Relaxed structures: Ga4N2PAs

Superlattices of Ga4N2PAs and Al4N2PAs were built with (010) interfaces. Each has n planes of Ga and then n of Al, and n was varied. Indices refer to the conventional cell of the ordered crystal (Pm). On the hexagonal axes of the simpler crystal in which P and As aren't told apart, (010) is of the type {11-20}. Each stands free: its atoms and lattice relaxed, so the two kinds of layer share one in-plane lattice. The two pure crystals are given unstrained, in the same structure.

Al2Ga2N2PAs (Pm), 1 + 1 superlattice, relaxed in PBEsol (VASP):
{"group": "Pm", "cell": {"a": 5.903, "b": 3.496, "c": 6.095, "beta": 90.09}, "sites": [["Al", "1a", 0.556, 0, 0.1734], ["Al", "1a", 0.9445, 0, 0.8313], ["As", "1a", 0.3591, 0, 0.841], ["Ga", "1b", 0.5431, 0.5, 0.6606], ["Ga", "1b", 0.9725, 0.5, 0.3318], ["N", "1a", 0.8746, 0, 0.1593], ["N", "1b", 0.8762, 0.5, 0.6722], ["P", "1b", 0.374, 0.5, 0.3304]]}

Al2Ga2N2PAs (P1), 2 + 2 superlattice, relaxed in PBEsol (VASP):
16
Lattice="-0.0006 -5.9027 -0.0013 -6.0932 -0.0036 -0.0013 -0.0015 -0.0016 -7.0084" pbc="T T T"
Al -1.032 -5.582 -6.997
Al -5.047 -3.284 -6.985
As -0.977 -2.119 -6.973
N -5.121 -5.166 -6.942
Al -4.075 -5.667 -5.277
N -2.109 -5.156 -5.338
Al -2.102 -3.28 -5.287
P -4.055 -2.153 -5.283
N -5.018 -5.181 -3.554
Ga -1.001 -5.656 -3.498
Ga -5.012 -3.211 -3.527
As -1.019 -2.187 -3.533
Ga -4.043 -5.741 -1.762
N -2.008 -5.169 -1.705
Ga -2.063 -3.205 -1.72
P -4.084 -2.215 -1.728

Al2Ga2N2PAs (Pm), 3 + 3 superlattice, relaxed in PBEsol (VASP):
{"group": "Pm", "cell": {"a": 5.901, "b": 10.507, "c": 6.097, "beta": 90.02}, "sites": [["Al", "1a", 0.552, 0, 0.3439], ["Al", "1a", 0.9594, 0, 0.6719], ["Al", "2c", 0.5547, 0.1629, 0.8279], ["Al", "2c", 0.9448, 0.1629, 0.1684], ["As", "1b", 0.3704, 0.5, 0.1664], ["As", "2c", 0.3591, 0.1632, 0.1608], ["Ga", "1b", 0.5454, 0.5, 0.8236], ["Ga", "1b", 0.9579, 0.5, 0.1622], ["Ga", "2c", 0.5448, 0.3293, 0.3407], ["Ga", "2c", 0.9722, 0.3315, 0.6625], ["N", "1a", 0.8722, 0, 0.3414], ["N", "1b", 0.8773, 0.5, 0.825], ["N", "2c", 0.874, 0.1581, 0.8394], ["N", "2c", 0.8763, 0.3257, 0.3298], ["P", "1a", 0.3643, 0, 0.6659], ["P", "2c", 0.3746, 0.3302, 0.6703]]}
